Relaxed structures from a DFT study of interstitial Al in Si3N4 (P63/m)

They can include metastable forms and reference structures, such as a clean host or a free molecule. Learned potentials proposed many of the starting structures, and made any amorphous part.

A periodic cell (AlN48Si36, charge +3), relaxed in r2SCAN:
85
Lattice="3.8028 -6.5866 5.8122 -7.6055 0 5.8122 -3.8028 -6.5866 -5.8122" pbc="T T T"
N -2.764 -8.788 -2.186
N -6.248 -6.392 -2.187
N -2.43 -4.57 -2.185
N -1.022 -10.973 -0.707
Si -3.592 -9.262 -0.733
N -5.185 -8.572 -0.731
N -9.01 -6.806 -0.707
N -1.411 -6.776 -0.729
Si -6.245 -5.439 -0.733
Si -1.606 -5.051 -0.733
N -4.849 -4.405 -0.73
N -1.41 -1.974 -0.708
Si -0.213 -10.481 0.75
N -7.622 -8.803 0.745
N -2.782 -8.763 0.719
N 0.007 -8.771 0.743
Si -6.022 -8.116 0.72
Si -8.991 -7.754 0.75
Si -1.386 -7.729 0.721
N -6.219 -6.391 0.717
N -2.443 -4.596 0.718
Si -4.037 -3.907 0.721
N -3.834 -2.179 0.745
Si -2.241 -1.516 0.748
Si -5.373 -11.601 2.135
Si 1.312 -5.428 2.135
Si -7.381 -2.724 2.135
Si -2.414 -12.022 2.186
N -3.804 -10.978 2.184
N -1.029 -10.998 2.183
Si -3.594 -9.249 2.164
N -5.201 -8.597 2.173
N -9.03 -6.789 2.184
N -1.382 -6.776 2.175
Si -6.234 -5.444 2.163
Si -9.223 -5.076 2.188
Si -1.616 -5.058 2.163
N -7.624 -4.395 2.184
N -4.863 -4.383 2.173
N -0.013 -4.379 2.183
Si 0.195 -2.654 2.187
N -1.385 -1.966 2.181
N -6.369 -11.416 3.623
Si -0.235 -10.505 3.637
N -7.612 -8.771 3.616
N -2.8 -8.756 3.618
N -0.022 -8.776 3.616
Si -6.013 -8.091 3.613
Si -9.002 -7.722 3.638
Si -1.413 -7.735 3.613
N -6.205 -6.379 3.616
N 1.647 -6.382 3.621
N -2.44 -4.617 3.617
Si -4.02 -3.93 3.613
N -3.811 -2.205 3.616
N -6.723 -1.949 3.62
Si -2.208 -1.523 3.635
Si -7.855 -10.443 3.664
Si 1.548 -8.155 3.662
Si -5.133 -1.154 3.665
Si -5.4 -11.68 5.12
N -3.835 -10.983 5.056
Si -3.615 -9.272 5.052
N -5.199 -8.568 5.068
N -1.406 -6.789 5.068
Si -6.243 -5.414 5.051
Si 1.394 -5.41 5.117
Si -1.586 -5.066 5.051
N -7.612 -4.364 5.054
N -4.839 -4.398 5.069
N 0.007 -4.404 5.055
Si -7.435 -2.66 5.117
N -6.235 -11.186 6.545
N -2.804 -8.779 6.508
Si -6.032 -8.076 6.495
Si -1.416 -7.758 6.495
N -6.224 -6.363 6.506
N 1.383 -6.379 6.542
N -2.416 -4.607 6.507
Si -3.996 -3.92 6.495
N -6.592 -2.184 6.543
N -5.067 -8.348 7.989
N -1.668 -6.786 7.992
N -4.712 -4.624 7.99
Al -3.805 -6.58 8.724

A periodic cell (AlN48Si36, charge +1), relaxed in r2SCAN:
85
Lattice="3.8028 -6.5866 5.8122 -7.6055 0 5.8122 -3.8028 -6.5866 -5.8122" pbc="T T T"
N -2.778 -8.781 -2.194
N -6.2 -6.399 -2.196
N -2.425 -4.623 -2.192
N -1.028 -11.007 -0.757
N -9.01 -6.796 -0.758
N -1.372 -2.002 -0.756
Si -3.591 -9.262 -0.736
N -5.171 -8.562 -0.74
N -1.42 -6.806 -0.736
Si -6.21 -5.454 -0.738
Si -1.601 -5.087 -0.736
N -4.815 -4.436 -0.737
Si -0.208 -10.512 0.713
N -7.61 -8.797 0.709
N -2.775 -8.78 0.714
N 0.004 -8.797 0.711
Si -6.012 -8.123 0.712
Si -8.988 -7.755 0.712
Si -1.38 -7.755 0.716
N -6.199 -6.402 0.713
N -2.426 -4.619 0.714
Si -4.012 -3.926 0.713
N -3.802 -2.205 0.713
Si -2.211 -1.533 0.709
Si -2.41 -12.037 2.164
Si -5.364 -11.636 2.159
N -3.781 -10.985 2.167
N -1.008 -11.027 2.158
Si -3.585 -9.265 2.166
N -5.176 -8.576 2.163
N -9.034 -6.805 2.158
N -1.407 -6.803 2.165
Si -6.217 -5.455 2.164
Si 1.345 -5.438 2.161
Si -9.205 -5.085 2.167
Si -1.597 -5.081 2.164
N -7.608 -4.425 2.165
N -4.823 -4.426 2.162
N -0.01 -4.392 2.162
Si -7.382 -2.727 2.16
Si 0.212 -2.68 2.164
N -1.363 -1.969 2.156
N -6.201 -11.145 3.623
Si -0.218 -10.534 3.619
Si -7.827 -10.435 3.617
N -7.603 -8.752 3.617
N -2.79 -8.764 3.621
N -0.031 -8.817 3.618
Si 1.539 -8.16 3.616
Si -5.995 -8.11 3.619
Si -9.001 -7.736 3.619
Si -1.391 -7.748 3.62
N -6.176 -6.393 3.619
N 1.317 -6.404 3.622
N -2.43 -4.645 3.618
Si -4.008 -3.947 3.617
N -6.534 -2.251 3.622
N -3.764 -2.233 3.617
Si -2.184 -1.532 3.616
Si -5.108 -1.198 3.617
Si -5.354 -11.629 5.084
N -3.775 -10.981 5.076
Si -3.582 -9.262 5.074
N -5.171 -8.571 5.078
N -1.414 -6.803 5.079
Si -6.213 -5.458 5.073
Si 1.335 -5.431 5.079
Si -1.602 -5.08 5.073
N -7.606 -4.433 5.075
N -4.818 -4.43 5.077
N -0.018 -4.388 5.078
Si -7.382 -2.739 5.081
N -6.224 -11.211 6.517
N -2.781 -8.771 6.536
Si -6.009 -8.123 6.526
Si -1.38 -7.751 6.525
N -6.188 -6.398 6.534
N 1.41 -6.393 6.515
N -2.428 -4.629 6.535
Si -4.014 -3.928 6.526
N -6.585 -2.193 6.515
N -5.174 -8.585 7.995
N -1.405 -6.798 7.997
N -4.829 -4.421 7.996
Al -3.769 -6.593 9.534

A periodic cell (AlN48Si36, charge -1), relaxed in r2SCAN:
85
Lattice="3.8028 -6.5866 5.8122 -7.6055 0 5.8122 -3.8028 -6.5866 -5.8122" pbc="T T T"
N -2.798 -8.746 -2.186
N -6.182 -6.385 -2.185
N -2.427 -4.634 -2.166
N -1.385 -1.991 -0.754
N -1.076 -10.959 -0.688
Si -3.587 -9.261 -0.736
N -5.178 -8.56 -0.732
N -8.958 -6.762 -0.725
N -1.404 -6.806 -0.739
Si -6.202 -5.438 -0.721
Si -1.59 -5.087 -0.728
N -4.794 -4.444 -0.724
Si -0.21 -10.507 0.719
N -7.611 -8.771 0.698
N -0.047 -8.793 0.709
N -2.808 -8.732 0.716
Si -6.015 -8.095 0.721
Si -8.983 -7.711 0.733
Si -1.397 -7.741 0.714
N -6.199 -6.375 0.73
N -2.43 -4.622 0.724
Si -4.019 -3.917 0.729
N -3.797 -2.196 0.734
Si -2.206 -1.53 0.713
N -3.725 -10.959 2.131
Si 1.316 -5.428 2.13
Si -2.381 -12.028 2.166
Si -5.313 -11.579 2.194
N -0.982 -11.024 2.184
Si -3.597 -9.235 2.166
N -5.176 -8.545 2.159
N -8.985 -6.772 2.189
N -1.423 -6.794 2.18
Si -6.256 -5.406 2.183
Si -1.614 -5.07 2.182
Si -9.166 -5.012 2.179
N -4.81 -4.432 2.179
N -0.035 -4.379 2.179
N -7.588 -4.306 2.19
Si 0.215 -2.664 2.179
N -1.374 -1.97 2.167
N -5.973 -10.898 3.643
Si -7.755 -10.74 3.632
Si -0.203 -10.528 3.639
N -7.621 -8.883 3.617
N -2.817 -8.741 3.624
Si -6.046 -8.177 3.629
Si 1.513 -8.179 3.618
Si -8.95 -7.782 3.622
Si -1.42 -7.736 3.641
N -6.226 -6.411 3.616
N 1.381 -6.409 3.596
N -2.433 -4.622 3.64
Si -4.02 -3.927 3.626
N -3.777 -2.211 3.626
Si -2.194 -1.522 3.625
N -0.074 -8.803 3.674
N -6.518 -2.208 3.685
Si -5.127 -1.158 3.668
Si -5.336 -11.613 5.087
N -3.747 -10.971 5.106
Si -3.589 -9.256 5.089
N -5.17 -8.534 5.107
N -1.413 -6.78 5.094
Si -6.232 -5.467 5.069
Si 1.379 -5.436 5.078
Si -1.6 -5.06 5.096
N -7.602 -4.404 5.102
N -4.816 -4.447 5.072
N -0.007 -4.395 5.072
Si -7.383 -2.691 5.093
N -6.231 -11.226 6.515
N -2.724 -8.808 6.501
Si -6.064 -8.145 6.535
Si -1.377 -7.739 6.543
N -6.271 -6.414 6.526
N 1.412 -6.397 6.526
Si -4.032 -3.896 6.521
N -6.597 -2.143 6.541
N -2.421 -4.597 6.564
N -4.91 -4.368 7.919
Si -3.645 -9.06 7.984
N -5.413 -8.848 7.984
N -1.368 -6.763 8.02
Al -3.82 -6.562 8.672

A periodic cell (AlN48Si36, charge -3), relaxed in r2SCAN:
85
Lattice="3.8028 -6.5866 5.8122 -7.6055 0 5.8122 -3.8028 -6.5866 -5.8122" pbc="T T T"
N -2.785 -8.745 -2.188
N -6.168 -6.362 -2.171
N -2.499 -4.706 -2.152
N -1.049 -10.97 -0.71
Si -3.58 -9.203 -0.709
N -5.179 -8.546 -0.738
N -8.987 -6.809 -0.736
N -1.423 -6.795 -0.74
Si -6.199 -5.424 -0.717
Si -1.62 -5.076 -0.743
N -4.816 -4.385 -0.727
N -1.345 -1.871 -0.738
Si -0.179 -10.442 0.726
N -7.629 -8.814 0.742
N -2.755 -8.713 0.735
N 0.075 -8.749 0.747
Si -6.019 -8.154 0.73
Si -1.288 -7.716 0.729
N -6.114 -6.432 0.695
N -2.434 -4.617 0.722
Si -4.001 -3.887 0.719
N -3.768 -2.175 0.732
Si -2.186 -1.464 0.682
Si -8.994 -7.706 0.761
N -7.438 -4.529 2.146
Si -2.39 -11.981 2.203
Si -5.361 -11.634 2.197
N -3.78 -10.95 2.216
N -1.015 -10.942 2.183
Si -3.555 -9.226 2.195
N -5.172 -8.573 2.188
N -1.435 -6.768 2.194
N -8.999 -6.731 2.171
Si 1.182 -5.554 2.191
Si -6.115 -5.537 2.168
Si -1.623 -5.052 2.187
Si -9.149 -4.756 2.181
N -4.744 -4.465 2.18
N -0.064 -4.335 2.186
Si -7.309 -2.818 2.187
Si 0.198 -2.65 2.172
N -1.365 -1.91 2.164
Si 1.747 -7.932 3.441
N -6.226 -11.19 3.631
Si -7.847 -10.529 3.645
Si -0.182 -10.433 3.635
N -7.624 -8.807 3.608
N 0.064 -8.735 3.63
Si -8.985 -7.695 3.595
N -6.153 -6.424 3.633
Si -4.011 -3.917 3.648
N -6.45 -2.313 3.645
N -3.765 -2.203 3.635
Si -2.19 -1.497 3.62
Si -5.152 -1.178 3.64
N -2.747 -8.752 3.65
Si -6.003 -8.151 3.689
Si -1.312 -7.719 3.652
N -2.424 -4.608 3.665
N 1.014 -6.271 3.777
Si -6.317 -5.392 5.032
N -7.671 -4.325 4.985
Si -5.398 -11.669 5.09
N -3.799 -10.999 5.088
Si -3.584 -9.266 5.103
N -5.157 -8.576 5.108
N -1.462 -6.776 5.129
Si 1.311 -5.361 5.142
Si -1.593 -5.048 5.117
N -4.838 -4.444 5.085
Si -7.419 -2.629 5.057
N -0.042 -4.301 5.196
N -6.582 -6.282 6.419
N -6.276 -11.279 6.494
N -2.654 -8.919 6.535
Si -1.37 -7.756 6.546
Si -4.057 -3.956 6.547
N -6.576 -2.181 6.537
N 1.397 -6.33 6.576
N -2.425 -4.578 6.574
Si -5.843 -7.944 6.731
N -5.222 -9.342 8.036
Al -4.165 -6.791 7.986
N -1.318 -6.788 8.004
N -4.852 -4.575 8.002

A periodic cell (AlN48Si36, charge -2, atomic moments summing to 0.4 μB), relaxed in r2SCAN:
85
Lattice="3.8028 -6.5866 5.8122 -7.6055 0 5.8122 -3.8028 -6.5866 -5.8122" pbc="T T T"
N -2.787 -8.723 -2.184
N -6.185 -6.363 -2.173
N -2.499 -4.723 -2.141
N -1.358 -1.869 -0.796
N -1.047 -10.96 -0.722
Si -3.586 -9.215 -0.718
N -5.186 -8.561 -0.741
N -8.989 -6.808 -0.749
N -1.384 -6.791 -0.718
Si -6.211 -5.428 -0.713
Si -1.611 -5.078 -0.734
N -4.832 -4.386 -0.719
Si -0.192 -10.475 0.727
N -7.622 -8.78 0.738
N -2.778 -8.718 0.738
Si -6.009 -8.147 0.735
Si -1.323 -7.734 0.737
N -6.094 -6.432 0.702
N -2.432 -4.619 0.724
Si -4 -3.897 0.718
N -3.767 -2.187 0.718
Si -2.191 -1.464 0.653
N 0.035 -8.774 0.754
Si -8.996 -7.692 0.754
N -1.376 -1.89 2.146
Si -2.404 -11.995 2.189
Si -5.37 -11.633 2.191
N -3.789 -10.956 2.205
N -1.024 -10.965 2.183
Si -3.575 -9.235 2.199
N -5.182 -8.575 2.211
N -1.422 -6.772 2.195
N -9.004 -6.728 2.175
Si -6.088 -5.553 2.183
Si 1.207 -5.403 2.187
Si -1.629 -5.054 2.189
Si -9.15 -4.808 2.18
N -7.429 -4.572 2.164
N -4.745 -4.454 2.183
N -0.085 -4.293 2.186
Si -7.303 -2.88 2.183
Si 0.19 -2.602 2.168
Si 1.664 -8.03 3.381
N -6.236 -11.187 3.626
Si -7.838 -10.48 3.649
Si -0.197 -10.471 3.639
N -7.611 -8.774 3.631
N 0.024 -8.765 3.631
Si -8.979 -7.684 3.606
Si -1.346 -7.735 3.649
Si -4.003 -3.915 3.646
N -6.494 -2.271 3.621
N -3.77 -2.205 3.624
Si -2.198 -1.494 3.616
Si -5.149 -1.179 3.632
N -2.778 -8.748 3.659
Si -5.994 -8.135 3.722
N -6.115 -6.415 3.666
N 1.175 -6.267 3.686
N -2.428 -4.617 3.664
N -7.65 -4.34 5.021
Si -5.408 -11.672 5.087
N -3.81 -10.995 5.099
Si -3.6 -9.264 5.12
N -1.435 -6.781 5.117
Si -6.276 -5.396 5.068
Si 1.336 -5.372 5.107
Si -1.592 -5.052 5.112
N -4.83 -4.409 5.09
Si -7.424 -2.63 5.053
N -5.166 -8.554 5.173
N -0.031 -4.325 5.155
N -6.291 -11.305 6.491
Si -1.354 -7.759 6.541
N -6.41 -6.278 6.505
N 1.391 -6.335 6.544
Si -4.045 -3.904 6.543
N -6.59 -2.153 6.524
N -2.685 -8.879 6.554
N -2.432 -4.58 6.565
Si -5.925 -8.054 6.804
N -5.229 -9.427 8.01
Al -4.101 -6.767 7.979
N -1.323 -6.788 7.996
N -4.865 -4.447 8.001

A periodic cell (AlN48Si36, atomic moments summing to 0.3 μB), relaxed in r2SCAN:
85
Lattice="3.8028 -6.5866 5.8122 -7.6055 0 5.8122 -3.8028 -6.5866 -5.8122" pbc="T T T"
N -2.787 -8.756 -2.185
N -6.186 -6.386 -2.185
N -2.434 -4.624 -2.183
N -1.043 -10.968 -0.73
Si -3.586 -9.262 -0.73
N -5.17 -8.558 -0.728
N -8.974 -6.787 -0.731
N -1.415 -6.788 -0.729
Si -6.225 -5.441 -0.73
Si -1.596 -5.066 -0.73
N -4.823 -4.423 -0.728
N -1.39 -2.01 -0.733
Si -0.216 -10.5 0.724
N -7.606 -8.781 0.727
N -2.782 -8.754 0.721
N -0.004 -8.785 0.727
Si -6.01 -8.112 0.722
Si -8.983 -7.737 0.723
Si -1.38 -7.736 0.723
N -6.191 -6.39 0.722
N -2.436 -4.62 0.721
Si -4.019 -3.916 0.723
N -3.801 -2.2 0.725
Si -2.209 -1.528 0.722
Si -2.412 -12.031 2.169
Si -5.358 -11.619 2.163
N -3.772 -10.967 2.165
N -1.013 -11.01 2.174
Si -3.584 -9.249 2.174
N -5.171 -8.552 2.176
N -9.028 -6.794 2.175
N -1.419 -6.791 2.178
Si -6.217 -5.448 2.174
Si 1.334 -5.422 2.161
Si -9.211 -5.071 2.17
Si -1.608 -5.068 2.175
N -7.609 -4.423 2.165
N -4.819 -4.421 2.177
N -0.024 -4.375 2.167
Si -7.383 -2.722 2.162
Si 0.214 -2.664 2.17
N -1.371 -1.966 2.174
N -6.184 -11.102 3.614
Si -7.826 -10.458 3.644
Si -0.219 -10.516 3.631
N -7.602 -8.755 3.64
N -2.79 -8.754 3.631
N -0.031 -8.797 3.64
Si -6.001 -8.108 3.635
Si 1.555 -8.146 3.643
Si -8.994 -7.731 3.63
Si -1.392 -7.733 3.635
N -6.184 -6.385 3.63
N 1.317 -6.397 3.612
N -2.433 -4.625 3.632
Si -4.018 -3.926 3.636
N -6.527 -2.258 3.613
N -3.781 -2.215 3.639
Si -2.197 -1.523 3.631
Si -5.141 -1.167 3.643
Si -5.389 -11.647 5.076
N -3.798 -10.979 5.079
Si -3.586 -9.264 5.082
N -5.167 -8.548 5.097
N -1.423 -6.789 5.095
Si -6.229 -5.44 5.081
Si 1.375 -5.435 5.076
Si -1.594 -5.063 5.083
N -7.606 -4.396 5.078
N -4.818 -4.429 5.096
N -0.001 -4.392 5.078
Si -7.391 -2.683 5.076
N -6.24 -11.214 6.522
N -2.759 -8.796 6.536
Si -6.018 -8.115 6.542
Si -1.374 -7.742 6.541
N -6.243 -6.389 6.535
N 1.425 -6.388 6.522
N -2.412 -4.58 6.537
Si -4.018 -3.908 6.541
N -6.59 -2.163 6.522
N -5.218 -8.652 8.004
N -1.307 -6.78 8.002
N -4.881 -4.335 8.004
Al -3.811 -6.587 8.705

A periodic cell (AlN48Si36, charge +2, atomic moments summing to 0.6 μB), relaxed in r2SCAN:
85
Lattice="3.8028 -6.5866 5.8122 -7.6055 0 5.8122 -3.8028 -6.5866 -5.8122" pbc="T T T"
N -2.779 -8.776 -2.183
N -6.23 -6.385 -2.185
N -2.434 -4.589 -2.183
N -1.027 -10.99 -0.729
Si -3.597 -9.26 -0.73
N -5.183 -8.563 -0.732
N -9.025 -6.795 -0.728
N -1.419 -6.78 -0.73
Si -6.24 -5.435 -0.731
Si -1.606 -5.058 -0.731
N -4.843 -4.41 -0.731
N -1.392 -1.967 -0.73
Si -0.217 -10.494 0.732
N -7.622 -8.784 0.73
N -2.787 -8.758 0.72
N -0.006 -8.78 0.73
Si -6.023 -8.11 0.718
Si -9.001 -7.744 0.734
Si -1.39 -7.733 0.72
N -6.21 -6.388 0.718
N -2.446 -4.605 0.719
Si -4.032 -3.908 0.719
N -3.818 -2.186 0.732
Si -2.226 -1.513 0.732
Si -5.358 -11.598 2.148
Si 1.303 -5.415 2.148
Si -7.388 -2.738 2.149
Si -2.414 -12.022 2.178
N -3.787 -10.966 2.177
N -1.022 -11.006 2.175
Si -3.594 -9.243 2.169
N -5.196 -8.579 2.171
N -9.042 -6.791 2.176
N -1.4 -6.782 2.173
Si -6.227 -5.445 2.168
Si -9.223 -5.076 2.18
Si -1.621 -5.063 2.168
N -7.622 -4.416 2.176
N -4.85 -4.393 2.172
N -0.032 -4.371 2.176
Si 0.196 -2.654 2.179
N -1.38 -1.955 2.174
N -6.295 -11.274 3.611
Si -0.232 -10.51 3.632
N -7.613 -8.751 3.624
N -0.038 -8.788 3.624
N -2.805 -8.748 3.625
Si 1.534 -8.154 3.649
Si -6.012 -8.092 3.62
Si -9.008 -7.722 3.633
Si -1.411 -7.733 3.622
N -6.193 -6.377 3.624
N 1.479 -6.386 3.611
N -2.445 -4.627 3.625
Si -4.021 -3.929 3.621
N -3.792 -2.212 3.623
N -6.634 -2.094 3.611
Si -2.203 -1.518 3.631
Si -7.851 -10.428 3.651
Si -5.126 -1.169 3.653
Si -5.398 -11.656 5.097
N -3.821 -10.975 5.069
Si -3.61 -9.26 5.068
N -5.198 -8.565 5.077
N -1.411 -6.791 5.079
Si -6.234 -5.424 5.067
Si 1.369 -5.42 5.095
Si -1.6 -5.068 5.068
N -7.613 -4.383 5.069
N -4.837 -4.398 5.078
N -0.009 -4.395 5.069
Si -7.415 -2.676 5.096
N -6.236 -11.191 6.535
N -2.8 -8.764 6.529
Si -6.034 -8.1 6.516
Si -1.394 -7.748 6.517
N -6.21 -6.374 6.527
N 1.386 -6.377 6.533
N -2.435 -4.614 6.529
Si -4.018 -3.904 6.516
N -6.594 -2.183 6.534
N -5.143 -8.49 7.999
N -1.507 -6.781 8.003
N -4.799 -4.483 8.001
Al -3.799 -6.579 8.715

A periodic cell (AlN48Si36, charge -5), relaxed in r2SCAN:
85
Lattice="3.8028 -6.5866 5.8122 -7.6055 0 5.8122 -3.8028 -6.5866 -5.8122" pbc="T T T"
N -2.785 -8.711 -2.171
N -6.183 -6.364 -2.172
N -2.522 -4.752 -2.12
N -8.983 -6.801 -0.753
N -1.068 -10.93 -0.709
Si -3.574 -9.203 -0.702
N -5.149 -8.5 -0.729
N -1.409 -6.8 -0.71
Si -6.219 -5.425 -0.716
Si -1.623 -5.085 -0.725
N -4.812 -4.426 -0.728
N -1.319 -1.889 -0.749
Si -0.19 -10.455 0.739
N 0.065 -8.758 0.74
N -7.629 -8.75 0.724
Si -6.015 -8.126 0.736
Si -1.305 -7.751 0.743
N -6.141 -6.404 0.714
N -2.432 -4.642 0.738
Si -4.002 -3.911 0.715
N -3.712 -2.219 0.704
Si -2.157 -1.472 0.668
N -2.769 -8.743 0.753
Si -8.999 -7.667 0.762
Si -2.501 -11.98 2.19
N -3.923 -11.023 2.191
N -1.061 -10.963 2.185
Si -3.623 -9.323 2.188
N -5.178 -8.534 2.19
N -1.424 -6.786 2.196
N -8.994 -6.702 2.18
Si -6.158 -5.471 2.178
Si 1.276 -5.446 2.188
Si -1.604 -5.07 2.189
Si -9.165 -4.7 2.187
N -4.731 -4.473 2.183
N -7.452 -4.435 2.158
N -0.059 -4.32 2.191
Si 0.217 -2.633 2.183
N -1.344 -1.893 2.168
Si 1.787 -7.99 3.39
Si -0.197 -10.456 3.631
N -2.766 -8.784 3.61
N 0.044 -8.751 3.648
N -7.615 -8.743 3.633
Si -1.337 -7.751 3.648
Si -8.981 -7.665 3.6
N -6.165 -6.394 3.64
N -2.419 -4.636 3.649
Si -2.171 -1.487 3.624
N -6.248 -11.1 3.681
Si -7.857 -10.452 3.657
Si -5.988 -8.125 3.696
N 1.15 -6.254 3.719
Si -4.004 -3.933 3.652
N -6.37 -2.4 3.722
N -3.711 -2.239 3.664
Si -5.118 -1.241 3.658
N -7.67 -4.346 5.036
Si -5.415 -11.653 5.073
N -3.81 -11.003 5.08
Si -3.566 -9.279 5.084
N -5.135 -8.558 5.108
N -1.427 -6.777 5.119
Si -6.299 -5.393 5.057
Si 1.328 -5.361 5.118
Si -1.589 -5.034 5.113
N -4.83 -4.442 5.094
N -0.03 -4.305 5.142
Si -7.385 -2.648 5.071
N -2.574 -8.988 6.448
N -6.307 -11.327 6.487
Si -1.325 -7.82 6.518
N -6.469 -6.264 6.474
N 1.404 -6.34 6.548
N -2.419 -4.451 6.488
Si -4.058 -3.885 6.538
N -6.579 -2.149 6.554
Si -5.795 -7.989 6.78
N -5.399 -9.472 8.043
Si -3.631 -9.208 7.997
Al -3.975 -6.877 7.957
N -1.177 -6.922 8
Si -1.944 -5.302 7.987
N -4.925 -4.31 8.004

A periodic cell (AlN48Si36, charge -4, atomic moments summing to 0.5 μB), relaxed in r2SCAN:
85
Lattice="3.8028 -6.5866 5.8122 -7.6055 0 5.8122 -3.8028 -6.5866 -5.8122" pbc="T T T"
N -2.788 -8.71 -2.177
N -6.178 -6.359 -2.177
N -2.524 -4.773 -2.124
N -8.98 -6.809 -0.752
N -1.057 -10.949 -0.724
Si -3.577 -9.201 -0.712
N -5.17 -8.528 -0.736
N -1.392 -6.798 -0.717
Si -6.21 -5.421 -0.715
Si -1.619 -5.085 -0.725
N -4.816 -4.404 -0.724
N -1.348 -1.9 -0.746
Si -0.18 -10.46 0.722
N -7.613 -8.774 0.72
N 0.065 -8.764 0.741
N -2.76 -8.721 0.737
Si -6.012 -8.126 0.73
Si -1.29 -7.731 0.739
N -6.118 -6.409 0.708
N -2.433 -4.621 0.735
Si -4.008 -3.89 0.723
N -3.754 -2.181 0.732
Si -2.177 -1.47 0.673
Si -8.991 -7.689 0.755
N -7.446 -4.482 2.147
Si -2.406 -11.985 2.19
Si -5.408 -11.659 2.19
N -3.809 -10.967 2.201
N -1.024 -10.951 2.18
Si -3.574 -9.241 2.187
N -5.172 -8.554 2.187
N -1.435 -6.774 2.195
N -8.985 -6.723 2.174
Si -6.134 -5.493 2.18
Si 1.269 -5.45 2.194
Si -1.61 -5.053 2.193
Si -9.159 -4.76 2.186
N -4.733 -4.468 2.187
N -0.06 -4.315 2.193
Si -7.402 -2.708 2.173
Si 0.21 -2.63 2.176
N -1.356 -1.892 2.164
Si 1.737 -8.008 3.405
N -6.242 -11.17 3.625
Si -7.853 -10.475 3.636
Si -0.181 -10.459 3.639
N -7.604 -8.765 3.629
N -2.758 -8.76 3.631
N 0.042 -8.753 3.65
Si -8.973 -7.679 3.603
Si -1.325 -7.731 3.649
N -6.141 -6.4 3.647
N -3.751 -2.204 3.63
Si -2.186 -1.489 3.618
Si -5.16 -1.204 3.643
Si -5.989 -8.127 3.699
N 1.081 -6.265 3.722
N -2.421 -4.607 3.665
Si -4.013 -3.912 3.652
N -6.409 -2.376 3.685
N -7.666 -4.343 5.024
Si -5.415 -11.675 5.075
N -3.815 -11.009 5.066
Si -3.577 -9.282 5.09
N -5.151 -8.587 5.11
N -1.45 -6.774 5.121
Si -6.294 -5.396 5.068
Si 1.323 -5.367 5.11
Si -1.595 -5.043 5.117
N -4.823 -4.435 5.1
Si -7.406 -2.643 5.064
N -0.036 -4.305 5.177
N -6.306 -11.337 6.477
N -2.601 -8.984 6.475
Si -1.372 -7.783 6.528
N -6.489 -6.276 6.482
N -6.584 -2.147 6.54
N 1.398 -6.333 6.553
N -2.427 -4.55 6.562
Si -4.057 -3.907 6.556
Si -5.836 -8.026 6.777
N -5.355 -9.505 8.043
Al -4.108 -6.947 7.988
N -1.342 -6.814 7.995
N -4.938 -4.301 8.003

A periodic cell (AlN48Si36, charge +2, atomic moments summing to 0.6 μB), relaxed in r2SCAN:
85
Lattice="3.8028 -6.5866 5.8122 -7.6055 0 5.8122 -3.8028 -6.5866 -5.8122" pbc="T T T"
N -2.787 -8.745 -2.179
N -6.187 -6.389 -2.179
N -2.446 -4.62 -2.183
N -1.034 -10.977 -0.73
Si -3.604 -9.264 -0.749
N -5.195 -8.562 -0.732
N -9.004 -6.793 -0.729
N -1.406 -6.789 -0.73
Si -6.218 -5.423 -0.746
Si -1.594 -5.058 -0.741
N -4.821 -4.402 -0.728
N -1.39 -1.981 -0.732
Si -0.212 -10.511 0.719
N -7.656 -8.801 0.728
N 0.012 -8.794 0.72
N -2.842 -8.656 0.742
Si -6.093 -8.184 0.689
Si -9.025 -7.733 0.722
Si -1.316 -7.736 0.71
N -6.083 -6.402 0.744
N -2.449 -4.625 0.729
Si -4.024 -3.856 0.708
N -3.809 -2.168 0.727
Si -2.206 -1.512 0.719
Al -3.952 -6.743 1.4
N -5.106 -8.451 2.149
Si -2.412 -12.039 2.174
Si -5.416 -11.67 2.184
N -3.811 -11.012 2.179
N -1.045 -10.972 2.172
Si -3.558 -9.344 2.207
N -8.997 -6.785 2.172
N -1.467 -6.781 2.172
Si -6.295 -5.403 2.205
Si 1.385 -5.436 2.185
Si -9.224 -5.066 2.175
Si -1.567 -5.023 2.19
N -4.807 -4.468 2.165
N -7.637 -4.374 2.171
N 0.013 -4.382 2.182
Si -7.407 -2.653 2.183
Si 0.208 -2.664 2.176
N -1.386 -1.987 2.173
N -6.221 -11.179 3.635
Si -7.817 -10.5 3.632
Si -0.218 -10.487 3.62
N -7.594 -8.781 3.61
N -2.786 -8.772 3.635
N -0.009 -8.772 3.622
Si 1.586 -8.1 3.632
Si -8.981 -7.738 3.62
Si -1.383 -7.74 3.647
N -6.208 -6.371 3.632
N 1.388 -6.38 3.635
N -2.424 -4.607 3.634
Si -4.014 -3.917 3.642
N -6.588 -2.187 3.634
N -3.817 -2.205 3.625
Si -2.228 -1.528 3.611
Si -5.195 -1.159 3.632
Si -6.021 -8.091 3.651
Si -5.398 -11.657 5.086
N -3.8 -10.99 5.1
Si -3.591 -9.269 5.101
N -5.17 -8.553 5.08
N -1.429 -6.78 5.087
Si -6.238 -5.426 5.097
Si 1.382 -5.43 5.083
Si -1.593 -5.056 5.094
N -7.616 -4.388 5.086
N -4.825 -4.428 5.083
N 0.002 -4.381 5.103
Si -7.408 -2.671 5.083
N -6.243 -11.212 6.533
N -2.778 -8.773 6.545
Si -6.004 -8.104 6.539
Si -1.396 -7.728 6.54
N -6.224 -6.385 6.541
N 1.418 -6.38 6.532
N -2.422 -4.58 6.546
Si -4.034 -3.939 6.542
N -6.607 -2.167 6.535
N -5.183 -8.546 7.992
N -1.431 -6.795 7.995
N -4.82 -4.425 7.997
